Relaxed structures: InS

The amount of Cd in InS was varied, by putting it in place of one In atom in cells of 32, 16 and 8 atoms. In each cell the atoms and the lattice relaxed.

Cd substituting for In in InS (Pnnm), 6.25% Cd, relaxed in PBEsol (VASP):
32
Lattice="-8.4119 0.0043 0 4.2059 -0.0022 7.8774 -0.0034 10.8433 0" pbc="T T T"
In -7.963 1.303 0.005
In -3.762 1.318 0.003
S -4.219 7.046 0.009
In -4.683 9.534 0.026
S -6.302 1.626 1.969
S -2.091 1.644 1.969
In -5.91 4.124 1.969
In -1.615 4.127 1.969
In -2.565 6.736 1.969
Cd -6.77 6.765 1.969
S -2.082 9.209 1.969
S -6.339 9.265 1.969
In -3.762 1.318 3.936
In 0.449 1.299 3.934
S -4.209 3.802 3.947
S -4.219 7.046 3.93
In -4.683 9.534 3.913
In -0.418 9.495 3.945
S 0.018 3.797 3.953
S -0.011 7.017 3.995
S -2.096 1.611 5.903
S 2.11 1.609 5.913
In -1.674 4.098 5.912
In 2.532 4.096 5.904
In -2.535 6.759 5.883
In 1.671 6.757 5.933
S -2.108 9.244 5.908
S 2.098 9.242 5.908
S -4.217 7.019 7.821
S -4.188 3.799 7.863
S -0.003 3.8 7.869
In 3.788 9.492 7.871

Cd substituting for In in InS (Pnnm), 12.5% Cd, relaxed in PBEsol (VASP):
16
Lattice="-3.9457 -0.0025 -3.9228 3.9457 0.0025 -3.9228 -0.0096 -11.167 0" pbc="T T T"
S -1.951 -9.49 -5.884
In -1.842 -6.964 -5.884
Cd 1.885 -4.119 -5.884
S 1.936 -1.578 -5.884
In -3.757 -9.81 -3.923
In 0.189 -9.808 -3.922
S -3.931 -7.252 -3.919
S 0.015 -7.25 -3.927
S -0.023 -3.944 -3.913
S 3.923 -3.942 -3.933
In -0.198 -1.407 -3.914
In 3.748 -1.404 -3.932
S -1.944 -9.512 -1.961
In -1.896 -6.984 -1.961
In 1.811 -4.198 -1.961
S 1.956 -1.674 -1.961

Cd substituting for In in InS (Pnnm), 25% Cd, relaxed in PBEsol (VASP):
8
Lattice="0 0 3.8664 3.9073 0.002 0 0.0013 11.2723 0" pbc="T T T"
In 0.016 1.352 0
S 0.002 3.977 0
S 3.907 7.244 0
In 3.893 9.812 0
S 1.958 1.696 1.933
In 1.956 4.228 1.933
Cd 1.952 7.12 1.933
S 1.951 9.669 1.933
